Cubic Hf3ZrNi4Sn4 from first principles

This crystal was built from HfNiSn (F-43m) by replacing 25% of the Hf by Zr in an ordered pattern.

VASP relaxed the cell in PBEsol, with PBE PAW potentials (Ni, Zr_sv, Sn_d, Hf_pv), a 450 eV cutoff, Gaussian smearing of 0.02 eV. A copy was also relaxed with the machine-learned potential PET-OMAD-S and LDA (Quantum ESPRESSO).

Computing times, on virtual CPUs of a shared Intel Xeon server
Method | k-points | One run
PBEsol (VASP) | 5×5×5 | not given
LDA (Quantum ESPRESSO) | 5×5×5 | 3.1 min on 8 CPUs
PET-OMAD-S | n/a | under 1 s on 1 CPU
One run is the wall time to compute the 12-atom cell from scratch, at fixed geometry with those k-points, plus any analysis of its bands, orbitals and charges, which differs between methods.

The properties listed below are for a state with no moment on Ni. The thermal expansion is from quasi-harmonic theory to first order, for the perfect crystal. Against 85 measured crystals, PBEsol's mean coefficient was typically 8% off in insulators and 12% in metals, mostly too low, and one time in ten a quarter off or more. The phonons were computed in supercells, with k-meshes of their own. The learned potential's expansion is only a rough guide: typically 10% off PBEsol's, and at times a third or more.

data_Hf3ZrNi4Sn4
_symmetry_space_group_name_H-M 'P-43m'
_symmetry_Int_Tables_number 215
_cell_length_a 6.043
_cell_length_b 6.043
_cell_length_c 6.043
_cell_angle_alpha 90
_cell_angle_beta 90
_cell_angle_gamma 90
loop_
_atom_site_label
_atom_site_fract_x
_atom_site_fract_y
_atom_site_fract_z
Ni1 0.251 0.251 0.251
Sn1 0.5 0.5 0.5
Sn2 0 0 0.5
Zr1 0 0 0
Hf1 0 0.5 0.5

At 0 K, PBEsol finds no imaginary vibration at the zone centre.

Property | PBEsol | PET-OMAD-S | LDA
Band gap (eV) | 0.41 | n/a | 0.43
Formation energy (eV/atom) | −0.708 | n/a | −0.735
Volume per atom (Å³) | 18.39 | 18.45 | 17.97
Mean linear thermal expansion coefficient at 300 K (10⁻⁶/K) | 7.94 | 8.50 | n/a

In PBEsol the gap is direct in this ordered cell; the valence edge is mainly Hf d and Ni p; the conduction edge is mainly Ni d and Hf d.